Relaxed structures from a DFT study of interstitial As in CaF2 (Fm-3m)

They can include metastable forms and reference structures, such as a clean host or a free molecule. Learned potentials proposed many of the starting structures, and made any amorphous part.

A periodic cell (AsCa20F40, charge -2, atomic moments summing to 0.6 μB), relaxed in r2SCAN:
61
Lattice="-2.7192 5.4383 8.1575 8.1575 5.4383 2.7192 -8.1575 5.4383 -2.7192" pbc="T T T"
F -3.465 6.033 -0.607
Ca -2.816 2.764 -0.05
Ca -5.534 5.304 -0.054
Ca -2.743 8.029 -0.088
Ca -0.308 10.703 0.195
F 1.196 9.202 1.207
F -1.354 4.02 1.281
F 1.37 4.049 1.293
F 1.389 6.676 1.264
F -4.132 4.079 1.365
F 4.147 4.16 1.447
F -1.293 6.716 1.351
F -6.613 6.855 1.388
F -1.57 9.299 1.397
F -4.134 9.607 1.35
F -3.992 6.976 1.553
F 0.221 11.122 2.451
Ca 0.02 2.581 2.594
Ca -2.743 5.421 2.628
Ca 2.703 5.429 2.701
Ca -5.388 8.247 2.727
Ca -2.732 10.843 2.697
Ca -0.03 8.076 2.752
F -9.514 9.301 3.81
F -1.364 4.043 3.903
F -6.637 9.773 3.89
F -4.108 12.117 3.941
F 1.308 3.998 3.967
F 1.34 6.648 3.954
F 6.548 6.818 3.976
F 3.964 6.857 4.043
F 1.398 9.374 4.007
F -1.385 9.467 4.041
F -1.444 12.29 4.021
F -1.452 6.731 4.092
F -4.041 6.808 4.132
F -6.718 7.028 4.089
F -4.014 9.498 4.126
Ca 0.015 10.927 5.139
Ca -0.054 5.386 5.343
Ca -2.801 13.553 5.317
As -8.717 11.717 5.428
Ca 2.61 8.149 5.519
Ca -2.687 8.161 5.451
Ca -5.505 10.931 5.513
F 0.353 7.699 5.908
F 1.491 9.987 6.586
F -6.906 9.288 6.685
F -1.422 9.616 6.674
F -1.274 12.128 6.686
F -3.996 6.776 6.809
F -4.12 9.476 6.761
F 4.108 9.537 6.75
F -3.9 12.236 6.757
F 2.25 7.765 7.92
Ca 0.214 8.756 7.933
Ca -0.072 13.564 8.027
Ca -2.747 10.845 8.101
Ca 2.813 10.945 8.141
F 4.062 9.484 9.498
F 1.385 12.159 9.479

A periodic cell (AsCa20F40, charge -3), relaxed in r2SCAN:
61
Lattice="-2.7192 5.4383 8.1575 8.1575 5.4383 2.7192 -8.1575 5.4383 -2.7192" pbc="T T T"
F -3.479 6.015 -0.548
Ca -5.594 5.247 -0.181
Ca -2.759 8.023 -0.086
Ca -2.814 2.739 -0.05
Ca -0.278 10.656 0.247
F 1.471 6.622 1.19
F 1.112 9.068 1.238
F -1.345 4.005 1.26
F 1.381 4.058 1.283
F -6.534 6.811 1.334
F -4.11 4.096 1.352
F 4.148 4.149 1.436
F -1.23 6.695 1.373
F -1.607 9.256 1.427
F -4.147 9.645 1.363
F -3.867 7.073 1.647
Ca 0.068 2.557 2.552
Ca -2.719 5.418 2.63
F 0.101 11.009 2.573
Ca 2.699 5.412 2.683
Ca -5.388 8.254 2.742
Ca -2.717 10.824 2.718
Ca -0.066 8.075 2.84
F -9.522 9.317 3.783
F -1.334 4.067 3.887
F 1.307 6.581 3.911
F -6.654 9.787 3.908
F -4.102 12.106 3.936
F 1.325 3.949 3.977
F 6.548 6.803 3.996
F 3.944 6.876 4.031
F 1.451 9.356 3.967
F -1.443 12.321 4.021
F -1.494 6.727 4.131
F -6.776 7.042 4.052
F -1.429 9.452 4.086
F -4.075 6.809 4.18
F -4.035 9.502 4.154
Ca 0.031 10.923 5.095
Ca -2.799 13.562 5.317
Ca -0.067 5.443 5.412
Ca -2.699 8.148 5.515
Ca 2.649 8.182 5.498
Ca -5.582 10.984 5.529
F 0.38 7.837 5.743
F 1.552 10.025 6.527
F -1.304 12.164 6.639
F -6.896 9.266 6.667
F 4.149 9.547 6.745
F -1.419 9.667 6.656
F -4.025 6.763 6.84
F -4.137 9.494 6.774
F -3.922 12.231 6.761
F 2.327 7.852 7.887
Ca 0.232 8.748 7.863
Ca -0.102 13.602 8.004
Ca -2.72 10.851 8.102
As -0.644 6.357 8.219
Ca 2.821 10.921 8.159
F 4.075 9.468 9.519
F 1.402 12.153 9.466

A periodic cell (AsCa20F40, charge -1), relaxed in r2SCAN:
61
Lattice="-2.7192 5.4383 8.1575 8.1575 5.4383 2.7192 -8.1575 5.4383 -2.7192" pbc="T T T"
F -7.219 6.274 -1.073
F -3.638 6.238 -0.77
Ca -2.778 2.683 -0.038
Ca -5.459 5.284 -0.012
Ca -2.744 8.056 -0.026
Ca -0.249 10.604 0.013
F -1.375 4.015 1.293
F 1.376 4.083 1.343
F 1.358 6.7 1.308
F -6.761 6.807 1.341
F 1.22 9.269 1.307
F -4.122 4.016 1.368
F -1.355 6.708 1.374
F -1.483 9.345 1.41
F -4.14 9.51 1.375
F 4.198 4.228 1.539
F -4.111 6.836 1.524
Ca -0.021 2.661 2.602
Ca -2.769 5.402 2.663
Ca 2.705 5.452 2.748
Ca -5.44 8.18 2.74
Ca -2.774 10.796 2.684
Ca -0.035 8.035 2.751
F -1.397 3.991 3.934
F -9.634 9.33 3.886
F 1.312 3.995 4.002
F 1.335 6.678 4.036
F 6.635 6.702 3.998
F 1.311 9.419 4.013
F -1.371 9.476 4.039
F -6.741 9.69 3.97
F -4.101 12.084 3.95
F -1.399 12.216 3.956
F -1.434 6.718 4.14
F -4.047 6.812 4.119
F 3.998 6.808 4.064
F -4.064 9.472 4.13
Ca -0.091 5.266 5.317
Ca -0.021 10.962 5.26
Ca -2.836 13.496 5.32
Ca 2.628 8.126 5.527
Ca -2.699 8.164 5.484
Ca -5.501 10.941 5.506
F 0.396 7.348 6.208
F 1.542 9.942 6.51
F -6.866 9.324 6.735
F 4.12 9.521 6.747
F -1.363 9.642 6.671
F -1.33 12.185 6.715
F -4.029 6.75 6.794
F -4.11 9.474 6.789
F -3.938 12.199 6.792
F 1.354 12.396 6.796
F 2.289 7.825 7.9
As -0.644 6.528 7.954
Ca 0.294 8.934 8.019
Ca -2.75 10.847 8.122
Ca 2.817 10.933 8.125
Ca -0.074 13.608 8.078
F 4.013 9.425 9.451
F 1.348 12.179 9.458

A periodic cell (AsCa20F40, charge -1), relaxed in r2SCAN:
61
Lattice="-2.7192 5.4383 8.1575 8.1575 5.4383 2.7192 -8.1575 5.4383 -2.7192" pbc="T T T"
F -6.847 6.819 -1.344
F -4.26 7.042 -1.188
Ca -2.692 2.733 -0.092
Ca -5.479 5.497 0.032
Ca -0.014 10.845 0.047
Ca -2.747 8.267 0.084
F -4.041 4.092 1.258
F -1.351 6.811 1.263
F 1.369 6.805 1.274
F 1.289 9.512 1.345
F -4.167 9.633 1.289
F -1.279 4.011 1.374
F 1.337 4.129 1.379
F -6.805 6.823 1.411
F -4.089 6.816 1.406
F -1.383 9.55 1.428
Ca -2.693 5.364 2.6
Ca 0.043 8.132 2.644
Ca 0.002 2.691 2.733
Ca 2.713 5.499 2.667
Ca -2.772 10.918 2.749
Ca -5.379 8.168 2.81
F -3.273 8.805 3.418
F -1.164 6.549 3.853
F 1.385 4.054 4.044
F 1.405 6.808 4.032
F 4.096 6.856 4.007
F -9.571 9.463 4.033
F -6.879 9.602 4.004
F 1.449 9.562 4.039
F -4.198 12.34 3.957
F -1.368 3.988 4.066
F -3.944 6.545 4.104
F 6.766 6.792 4.095
F -1.364 12.168 4.068
F -1.013 9.292 4.232
As -4.018 9.543 5.3
Ca 0.041 5.343 5.351
Ca -2.297 7.704 5.368
Ca 2.722 8.232 5.353
Ca -2.766 13.566 5.388
Ca -0.005 10.867 5.466
Ca -5.848 11.302 5.472
F 1.219 7.014 6.66
F 4.09 9.479 6.747
F -7.075 9.686 6.68
F -4.225 12.515 6.73
F 1.396 9.597 6.801
F -1.381 12.227 6.762
F 1.378 12.275 6.798
F -1.199 6.593 6.92
F -3.953 6.775 6.869
F -1.315 9.459 6.878
F -4.745 10.177 7.268
Ca -2.757 10.899 8.052
Ca -0.006 13.632 8.096
Ca -0.038 8.272 8.209
Ca 2.759 10.928 8.165
F 1.364 9.62 9.488
F 4.06 9.602 9.538
F 1.37 12.315 9.477

A periodic cell (AsCa20F40, atomic moments summing to 0.5 μB), relaxed in r2SCAN:
61
Lattice="-2.7192 5.4383 8.1575 8.1575 5.4383 2.7192 -8.1575 5.4383 -2.7192" pbc="T T T"
F -4.134 6.812 -1.219
F -7.201 6.247 -0.958
Ca -2.665 2.671 -0.041
Ca -2.765 8.034 0.047
Ca -5.399 5.346 0.065
Ca -0.315 10.436 0.066
F -4.013 4.013 1.328
F -1.296 3.993 1.312
F -1.334 6.695 1.307
F 1.262 9.269 1.319
F 1.474 4.078 1.399
F -4.075 6.732 1.426
F 1.402 6.708 1.38
F -6.719 6.826 1.411
F -4.112 9.486 1.383
F 4.283 4.295 1.511
F -1.508 9.279 1.506
Ca 0.035 2.675 2.659
Ca -2.697 5.362 2.667
Ca -5.423 8.177 2.741
Ca -2.737 10.831 2.728
Ca 2.74 5.468 2.781
Ca 0.014 8.032 2.786
F -1.404 6.67 3.948
F -9.608 9.395 3.948
F -1.345 3.977 3.989
F 6.682 6.653 3.992
F 1.379 9.452 4.037
F -6.803 9.629 4.05
F -4.014 12.18 4.031
F -1.321 12.209 3.997
F 1.355 4.038 4.051
F -4.019 6.847 4.062
F 4.079 6.79 4.067
F -4.082 9.523 4.109
F -1.324 9.506 4.083
F 1.377 6.732 4.179
Ca -0.051 5.305 5.343
Ca 0.034 10.951 5.34
Ca -2.661 8.206 5.402
Ca 2.784 8.154 5.417
Ca -2.729 13.494 5.372
Ca -5.464 10.903 5.469
F -0.646 7.349 6.124
F 1.606 9.831 6.591
F -3.895 6.704 6.771
F -6.799 9.516 6.793
F -4.043 9.461 6.779
F 4.154 9.512 6.787
F -1.272 9.697 6.783
F -4.073 12.157 6.792
F -1.338 12.243 6.771
F 1.382 12.349 6.821
F 1.66 7.149 7.079
As -1.045 6.67 8.002
Ca 0.387 8.808 8.093
Ca -2.685 10.85 8.149
Ca 2.865 10.996 8.12
Ca -0.008 13.619 8.126
F 3.985 9.318 9.431
F 1.421 12.283 9.479

A periodic cell (AsCa20F40, charge +2, atomic moments summing to 0.6 μB), relaxed in r2SCAN:
61
Lattice="-2.7192 5.4383 8.1575 8.1575 5.4383 2.7192 -8.1575 5.4383 -2.7192" pbc="T T T"
Ca -8.069 5.469 -2.677
F -6.747 6.828 -1.301
Ca -5.335 5.47 -0.054
Ca -2.673 2.772 -0.03
Ca -2.673 8.168 -0.031
Ca 0.015 5.469 0.235
F -4.018 9.547 1.319
F -1.284 9.518 1.308
F -4.082 4.093 1.352
F -1.38 4.107 1.37
F 1.388 4.103 1.413
F -4.082 6.846 1.352
F -1.38 6.833 1.369
F 1.389 6.837 1.411
F -6.781 6.858 1.362
F 1.411 9.549 1.418
Ca -2.635 10.908 2.47
Ca 0.001 2.781 2.719
Ca -2.746 5.47 2.705
Ca 2.756 5.47 2.71
Ca 0.001 8.157 2.719
Ca -5.316 8.287 2.723
F 4.138 6.831 4.039
F 6.874 6.859 4.026
F -1.413 9.471 4.009
F -1.411 12.341 4.008
F 1.42 4.096 4.091
F -1.323 4.162 4.065
F -4.105 6.822 4.086
F -1.323 6.774 4.066
F 1.42 6.845 4.092
F -6.733 9.52 4.08
F 1.375 9.522 4.08
F -9.44 9.591 4.103
F -3.939 9.618 4.123
F -3.938 12.199 4.124
Ca 0.083 5.469 5.43
Ca -2.67 7.945 5.45
Ca 2.841 8.09 5.444
Ca -5.506 10.907 5.426
Ca -2.279 10.906 5.443
Ca -2.67 13.869 5.448
As 0.915 10.908 5.451
F -3.96 9.607 6.722
F -3.96 12.207 6.723
F -4.039 6.809 6.827
F -1.283 6.785 6.822
F 1.424 6.855 6.801
F -6.738 9.549 6.791
F 1.365 9.517 6.829
F 4.052 9.557 6.805
F -6.738 12.268 6.79
F 1.367 12.297 6.831
F -1.426 9.47 6.886
F -1.427 12.345 6.884
Ca -0.007 8.164 8.202
Ca -0.007 13.651 8.202
Ca 2.769 10.909 8.258
F 1.391 9.537 9.501
F 4.118 9.567 9.544
F 1.392 12.281 9.501

A periodic cell (AsCa20F40, charge +4, atomic moments summing to 0.9 μB), relaxed in r2SCAN:
61
Lattice="-2.7192 5.4383 8.1575 8.1575 5.4383 2.7192 -8.1575 5.4383 -2.7192" pbc="T T T"
Ca -8.063 5.507 -2.593
F -6.741 6.854 -1.156
Ca -2.698 8.156 -0.074
Ca -2.674 2.739 -0.011
Ca -5.298 5.445 -0.033
Ca -0.061 5.551 0.246
F -4.045 9.532 1.22
F 1.336 4.107 1.258
F -4.043 6.87 1.328
F -1.273 9.494 1.299
F -4.155 4.064 1.368
F -1.426 4.132 1.359
F -1.424 6.847 1.369
F 1.338 6.841 1.42
F 1.414 9.548 1.512
F -6.403 6.427 1.844
Ca -2.668 10.816 2.379
Ca 2.729 5.474 2.639
Ca -0.014 2.841 2.663
Ca -2.794 5.454 2.696
Ca -0.065 8.132 2.729
Ca -5.284 8.341 2.697
F 1.416 4.02 4.029
F 4.135 6.774 3.971
F -1.609 9.426 4.014
F -3.462 12.38 3.959
F -1.319 4.054 4.087
F -1.359 6.693 4.073
F -4.209 6.879 4.094
F 1.426 6.875 4.102
F 6.851 6.864 4.144
F -6.791 9.44 4.071
F -4.095 9.801 4.084
F 1.043 9.625 4.188
F -9.446 9.688 4.164
F -0.73 11.991 4.309
Ca 0.095 5.462 5.41
Ca -2.694 7.885 5.412
Ca 2.963 8.031 5.442
Ca -5.64 10.859 5.437
Ca -2.517 10.948 5.39
As 0.551 10.868 5.488
Ca -2.696 13.969 5.556
F 1.65 9.81 6.482
F -0.87 9.774 6.584
F -4.104 12.174 6.594
F -3.677 9.555 6.739
F 1.503 6.917 6.814
F -6.709 9.519 6.815
F 1.01 12.1 6.804
F -6.797 12.242 6.78
F -4.019 6.816 6.874
F -1.276 6.895 6.851
F 4.083 9.588 6.867
F -1.6 12.374 6.87
Ca 0.01 8.137 8.238
Ca -0.086 13.658 8.243
Ca 2.794 10.943 8.295
F 1.375 9.537 9.373
F 1.381 12.299 9.447
F 4.097 9.616 9.609

A periodic cell (AsCa39F78, charge -3), relaxed in r2SCAN:
118
Lattice="-8.1575 5.4383 8.1575 -8.1575 -8.1575 5.4383 8.1575 5.4383 8.1575" pbc="T T T"
F -1.4 -1.33 1.32
Ca -2.735 0.002 2.694
F -1.333 1.39 4.049
F -4.083 -4.09 4.071
F -4.093 -1.381 4.07
F -1.365 -1.272 4.072
F -4.005 1.319 4.066
F 1.384 1.438 4.071
Ca -5.431 -5.435 5.395
Ca -2.741 -2.677 5.45
Ca -5.477 -0.002 5.407
Ca 0.009 0.052 5.425
Ca -2.744 2.681 5.391
Ca 2.742 2.781 5.427
F -1.411 3.93 6.644
F 1.433 4.191 6.734
F -6.824 -6.776 6.786
F -6.76 -4.098 6.778
F -4.021 -4.116 6.768
F -6.786 -1.397 6.807
F -4.085 -1.369 6.776
F -1.345 -1.33 6.794
F -4.106 1.318 6.792
F -1.397 1.311 6.77
F 1.372 1.408 6.776
F -4.149 3.987 6.774
F 4.101 4.048 6.798
F -6.8 4.088 6.814
F -6.863 1.279 6.888
Ca -5.387 -2.769 8.149
Ca -5.496 2.641 8.127
Ca -0.028 2.731 8.062
Ca -8.145 -5.419 8.154
Ca -2.741 -0.026 8.17
Ca -8.143 -0.05 8.285
Ca -2.95 5.18 8.349
F -1.488 3.656 9.442
F -9.524 -4.068 9.469
F -6.817 -4.07 9.503
F -4.064 -4.095 9.474
F -6.68 -1.469 9.476
F -4.049 -1.391 9.481
F -1.352 -1.432 9.525
F -1.354 1.188 9.5
F -4.1 1.282 9.529
F 1.371 1.283 9.499
F -9.543 1.385 9.483
F -6.801 1.417 9.464
F 1.305 3.84 9.474
F -6.848 4.146 9.476
F 4.054 4.078 9.506
F -9.59 -1.407 9.585
F -4.313 3.871 9.602
F 1.911 6.117 10.346
F -2.607 5.513 10.733
Ca -2.735 -2.784 10.834
Ca -8.155 2.816 10.772
Ca -0.173 5.227 10.755
Ca -0.002 -0.018 10.858
Ca -2.775 2.701 10.929
Ca 2.703 2.728 10.852
Ca -5.364 5.479 10.919
Ca -8.2 -2.63 10.984
Ca -10.774 0.006 10.976
Ca -5.521 0.036 10.969
F -7.856 -0.225 11.196
F -6.555 1.861 12.034
F -4.052 -1.467 12.121
F -12.198 -1.417 12.202
F -1.353 -1.384 12.215
F -1.328 1.301 12.23
F 1.362 1.352 12.219
F -9.586 1.61 12.15
F -6.828 4.276 12.226
F -4.002 1.365 12.26
F -1.355 3.923 12.342
F -4.118 4.073 12.331
F 1.33 4.059 12.253
F -1.123 6.791 12.265
F -4.072 6.891 12.29
F 1.582 7.087 12.57
F -5.857 -0.317 13.339
Ca -7.914 0.645 13.363
Ca -2.656 5.478 13.482
Ca -0.004 -2.686 13.583
Ca -2.759 -0.041 13.55
Ca 0.02 2.689 13.625
Ca 0.009 8.184 13.637
Ca -5.6 -2.584 13.736
As -8.821 -1.713 13.719
Ca -5.331 2.767 13.67
F -1.322 -1.351 14.94
F -12.393 -1.335 14.86
F -3.93 -1.341 14.948
F -1.345 1.349 14.934
F -9.469 1.483 14.923
F -6.778 4.144 14.949
F -4.011 1.387 14.981
F -4.013 4.123 14.988
F -1.322 4.082 15.01
F -4.081 6.788 14.953
F -1.385 6.796 14.964
F -1.355 9.525 14.959
F -6.707 1.525 15.076
Ca -10.708 -0.252 16.123
Ca -5.437 -0.045 16.29
Ca -2.704 2.72 16.32
Ca -5.406 5.457 16.321
Ca -2.752 8.155 16.298
Ca -8.165 2.741 16.351
F -9.531 1.285 17.629
F -4.088 1.35 17.666
F -6.824 1.455 17.701
F -6.776 4.091 17.67
F -4.068 4.089 17.683
F -4.056 6.787 17.707
Ca -5.422 2.712 19.014
F -6.781 4.072 20.374

A periodic cell (AsCa39F78, charge -1), relaxed in r2SCAN:
118
Lattice="-8.1575 5.4383 8.1575 -8.1575 -8.1575 5.4383 8.1575 5.4383 8.1575" pbc="T T T"
F -1.392 -1.422 1.331
Ca -2.709 0.02 2.73
F -4.076 -4.075 4.117
F -4.075 -1.352 4.08
F -1.36 -1.371 4.053
F -4.076 1.363 4.061
F -1.339 1.319 4.198
F 1.312 1.282 4.283
Ca -2.707 -2.714 5.436
Ca -5.445 -0.015 5.435
Ca -2.689 2.719 5.418
Ca 2.738 2.702 5.439
Ca -0.024 -0.031 5.497
Ca -5.446 -5.363 5.606
F -6.593 3.814 6.606
F -4.016 -4.012 6.813
F -1.372 -1.385 6.786
F -6.785 -1.285 6.802
F -4.073 -1.341 6.791
F -6.803 1.325 6.797
F -4.064 1.352 6.762
F -1.362 1.36 6.836
F -4.011 4.064 6.801
F -1.318 4.062 6.792
F 1.357 4.07 6.848
F 4.043 4.083 6.816
F -6.822 -3.8 6.851
F 1.364 1.349 6.879
F -5.815 -5.861 7.796
Ca -2.727 0.01 8.136
Ca -2.678 5.411 8.122
Ca -5.407 -2.7 8.185
Ca -8.147 -0.013 8.16
Ca -5.347 2.655 8.153
Ca 0.013 2.688 8.189
Ca 2.743 5.419 8.161
Ca -7.983 -5.322 8.341
F -1.443 -1.293 9.409
F -4.042 -4.091 9.536
F -9.485 -4.035 9.543
F -4.082 -1.367 9.53
F -6.794 -1.328 9.541
F -9.519 1.349 9.528
F -4.06 1.33 9.516
F -6.778 1.371 9.519
F -1.36 1.355 9.516
F -6.725 4.05 9.485
F -4.069 4.053 9.513
F -1.347 4.066 9.508
F 1.379 4.058 9.535
F 4.079 4.058 9.544
F -9.515 -1.346 9.561
F 1.34 1.326 9.57
F -6.733 -3.976 9.66
Ca -2.641 -2.795 10.819
Ca -8.134 -2.687 10.923
Ca -0.018 -0.112 10.938
Ca -10.88 -0.006 10.916
Ca -5.408 -0.009 10.879
Ca -8.148 2.708 10.889
Ca -2.732 2.735 10.855
Ca 2.703 2.69 10.915
Ca 0.001 5.401 10.859
Ca -5.427 5.517 10.904
F -0.416 -2.412 11.281
F -1.466 1.345 12.13
F -12.19 -1.361 12.214
F -3.862 -1.328 12.207
F -6.813 1.348 12.232
F 1.369 1.314 12.234
F -9.51 1.361 12.236
F -4.16 1.42 12.234
F -6.815 4.073 12.226
F -4.1 4.092 12.237
F -1.374 4.053 12.227
F 1.353 4.052 12.237
F -1.361 6.726 12.2
F 1.371 6.751 12.204
F -6.711 -1.353 12.255
F -9.466 -1.349 12.255
F -4.026 6.763 12.3
F -14.786 -1.491 12.551
Ca -0.015 8.058 13.474
Ca -8.149 0.006 13.622
Ca -2.841 0.189 13.645
Ca -0.035 2.682 13.581
Ca -5.489 2.759 13.604
Ca -2.709 5.402 13.613
As -0.252 -0.953 13.995
F -1.561 9.162 14.844
F -12.114 -1.471 14.86
F -4.15 -1.364 14.916
F -9.515 1.347 14.934
F -6.827 1.365 14.95
F -1.509 1.617 14.91
F -9.48 -1.376 14.953
F -6.807 -1.375 14.952
F -4.181 1.422 15.001
F -6.822 4.066 14.998
F -4.105 4.088 14.966
F -1.358 4.128 14.982
F -1.351 6.712 14.96
F -4.1 6.766 14.983
F -1.739 -0.801 15.424
Ca 0.024 10.163 16.008
Ca -10.942 -0.05 16.276
Ca -5.444 -0.007 16.311
Ca -5.465 5.424 16.348
Ca -2.807 8.062 16.35
Ca -8.184 2.708 16.378
Ca -2.733 2.766 16.356
F -9.534 1.255 17.574
F -6.792 1.329 17.618
F -4.072 1.361 17.694
F -6.762 4.084 17.712
F -4.083 4.09 17.689
F -4.111 6.764 17.724
Ca -5.432 2.717 19.05

A periodic cell (AsCa39F78, charge +1), relaxed in r2SCAN:
118
Lattice="-8.1575 5.4383 8.1575 -8.1575 -8.1575 5.4383 8.1575 5.4383 8.1575" pbc="T T T"
F -1.507 -1.501 1.506
Ca -2.776 -0.008 2.777
F -4.043 -4.041 4.065
F -4.091 -1.358 4.095
F -1.356 -1.349 4.119
F -4.092 1.366 4.091
F -1.357 1.378 4.082
F 1.358 1.377 4.081
Ca -5.334 -5.334 5.433
Ca -5.451 -0.014 5.444
Ca -2.703 2.725 5.435
Ca 2.704 2.725 5.435
Ca -2.709 -2.7 5.461
Ca 0 0.021 5.453
F -6.655 3.935 6.659
F -6.764 -4.047 6.825
F -4.052 -4.049 6.809
F -6.803 -1.356 6.798
F -4.078 -1.351 6.802
F -1.352 -1.354 6.805
F -4.049 1.332 6.784
F -6.807 1.369 6.81
F -1.358 1.371 6.789
F 1.357 1.37 6.791
F -4.037 4.078 6.798
F -1.352 4.093 6.794
F 1.354 4.093 6.792
F 4.038 4.079 6.8
F -6.694 -6.723 6.906
Ca -2.696 -0.014 8.146
Ca 0 2.745 8.129
Ca -5.438 -2.692 8.163
Ca -8.157 -0.014 8.156
Ca -5.279 2.638 8.159
Ca -8.161 4.188 8.16
Ca -8.156 -5.327 8.257
F -4.095 -4.089 9.502
F -9.521 -4.038 9.545
F -6.793 -4.037 9.546
F -4.085 -1.353 9.51
F -1.358 -1.358 9.511
F -9.517 -1.341 9.525
F -6.797 -1.34 9.522
F -4.041 1.331 9.532
F -9.506 1.375 9.507
F -6.807 1.376 9.508
F -1.364 1.388 9.482
F 1.363 1.387 9.48
F -4.042 4.086 9.514
F -1.354 4.081 9.508
F 1.352 4.081 9.51
F 4.041 4.086 9.512
F -6.655 3.94 9.663
Ca -2.777 -2.735 10.822
Ca -0.002 0.099 10.771
Ca -8.156 -2.688 10.899
Ca -10.866 0.001 10.878
Ca -5.447 0.001 10.878
Ca -2.707 2.742 10.875
Ca 2.707 2.743 10.874
Ca -5.382 5.431 10.934
Ca 0 5.407 10.858
Ca -8.157 2.639 11.038
F -1.465 -1.294 12.133
F -12.224 -1.347 12.235
F -9.512 -1.346 12.241
F -6.8 -1.346 12.243
F -4.087 -1.346 12.234
F -4.113 1.397 12.226
F -1.39 1.383 12.201
F 1.389 1.384 12.202
F -1.354 4.072 12.241
F 1.352 4.072 12.238
F -1.372 6.763 12.207
F 1.371 6.763 12.209
F -9.525 1.339 12.274
F -6.788 1.339 12.272
F -6.801 4.088 12.279
F -4.067 4.08 12.251
F -4.064 6.804 12.25
Ca 0 8.069 13.439
Ca -10.857 -2.706 13.592
Ca -5.457 -2.706 13.593
As 0.001 -1.259 13.599
Ca -8.157 -0.018 13.629
Ca -2.823 0.104 13.592
Ca -5.448 2.739 13.619
Ca 0 2.687 13.596
Ca -2.707 5.424 13.601
F -1.502 9.373 14.81
F -12.23 -1.348 14.948
F -4.11 6.77 14.941
F -9.516 -1.362 14.963
F -6.8 -1.362 14.962
F -4.086 -1.347 14.951
F -9.514 1.36 14.954
F -6.801 1.361 14.956
F -4.105 1.391 14.966
F -1.392 1.391 14.986
F -6.806 4.083 14.964
F -4.079 4.087 14.963
F -1.355 4.082 14.954
F -1.353 6.808 14.97
F -1.465 -1.287 15.06
Ca -10.877 -0.004 16.303
Ca -5.439 -0.003 16.304
Ca -8.159 2.72 16.303
Ca -2.719 2.746 16.323
Ca -5.463 5.423 16.305
Ca -2.88 8.075 16.316
F -9.518 1.352 17.639
F -6.799 1.353 17.639
F -4.064 1.35 17.661
F -6.804 4.079 17.674
F -4.074 4.085 17.667
F -4.116 6.768 17.691
Ca -5.382 2.703 18.98
F -6.69 4.147 20.291

A periodic cell (AsCa39F78, charge +3), relaxed in r2SCAN:
118
Lattice="-8.1575 5.4383 8.1575 -8.1575 -8.1575 5.4383 8.1575 5.4383 8.1575" pbc="T T T"
F -1.425 -1.334 1.339
Ca -2.551 -2.721 2.728
Ca -2.737 0.258 2.724
F -4.012 -4.028 4.033
F -4.021 -1.422 4.031
F -1.443 -1.326 4.115
F 1.37 1.274 4.084
F -4.104 1.375 4.099
F -1.345 1.398 4.09
Ca -5.454 -5.454 5.442
Ca 2.689 2.726 5.44
Ca -2.707 2.758 5.444
Ca -5.455 -0.008 5.46
Ca -0.048 0.057 5.491
Ca -2.736 -2.718 5.705
F -6.788 -6.908 6.789
F -6.796 -4.118 6.8
F -4.107 -4.092 6.827
F -6.821 -1.382 6.807
F -4.107 -1.341 6.827
F -1.347 -1.339 6.839
F -4.06 1.357 6.779
F -1.377 1.377 6.807
F 1.339 1.383 6.808
F -4.064 4.095 6.79
F -1.359 4.093 6.81
F 1.362 4.117 6.812
F 4.051 4.092 6.791
F -6.786 1.34 6.906
F -6.792 4.074 6.9
Ca -8.207 -0.057 8.123
Ca -5.335 2.714 8.065
Ca -8.134 -5.433 8.159
Ca -5.471 -2.727 8.174
Ca -2.717 0.023 8.18
Ca -0.026 2.739 8.159
Ca -2.715 5.421 8.194
F -9.496 -4.08 9.526
F -6.802 -4.08 9.527
F -4.09 -4.079 9.526
F -9.504 -1.4 9.526
F -4.066 -1.376 9.508
F -1.359 -1.359 9.51
F -6.791 -1.275 9.53
F -9.603 1.322 9.499
F -4.146 1.352 9.52
F -1.392 1.373 9.524
F 1.344 1.355 9.507
F -4.14 4.083 9.522
F -1.384 4.077 9.54
F 1.348 4.097 9.522
F 4.149 4.025 9.583
F -6.85 1.512 9.687
F -6.821 3.9 9.697
Ca -2.709 -2.722 10.844
Ca -8.134 -2.727 10.893
Ca -10.894 -0.26 10.891
Ca -5.335 -0.101 10.888
Ca -0.027 -0.005 10.863
As -7.687 2.719 10.888
Ca -2.734 2.717 10.887
Ca 2.517 2.719 10.887
Ca -0.027 5.444 10.906
Ca -5.335 5.537 10.885
F -6.822 1.537 12.079
F -6.855 3.926 12.089
F -4.059 -1.387 12.245
F -1.378 -1.357 12.226
F -1.385 1.359 12.231
F -1.39 4.064 12.247
F -12.264 -1.386 12.267
F -9.504 -1.393 12.267
F -6.788 -1.252 12.264
F -9.589 1.333 12.28
F 1.347 1.34 12.251
F -4.141 1.351 12.255
F -4.146 4.085 12.252
F 1.343 4.083 12.263
F -4.064 6.812 12.263
F -1.358 6.795 12.261
F 1.361 6.792 12.282
Ca -0.051 -2.672 13.543
Ca -5.454 -2.705 13.611
Ca -2.715 0.016 13.581
Ca -0.026 2.697 13.611
Ca -2.714 5.413 13.592
Ca 0.022 8.149 13.6
Ca -8.208 -0.048 13.666
Ca -5.334 2.723 13.707
F -4.109 -1.335 14.946
F -1.348 -1.328 14.941
F -6.792 1.363 14.876
F -6.787 4.097 14.862
F -4.107 6.777 14.941
F -1.348 6.777 14.936
F -1.347 9.52 14.924
F -9.535 -1.363 14.985
F -6.82 -1.36 14.985
F -12.216 -1.334 14.964
F -4.064 1.343 14.983
F -1.359 1.343 14.964
F -9.504 1.354 15.005
F -4.059 4.08 14.993
F -1.374 4.059 14.963
Ca -2.739 8.155 16.067
Ca -5.471 0.007 16.331
Ca -8.134 2.727 16.331
Ca -2.706 2.678 16.328
Ca -5.454 5.444 16.311
Ca -10.865 0.002 16.366
F -6.796 4.084 17.648
F -9.498 1.359 17.684
F -6.802 1.359 17.684
F -4.091 1.359 17.685
F -4.103 4.06 17.669
F -4.026 6.856 17.742
Ca -5.47 2.711 19.036
F -6.819 4.08 20.378
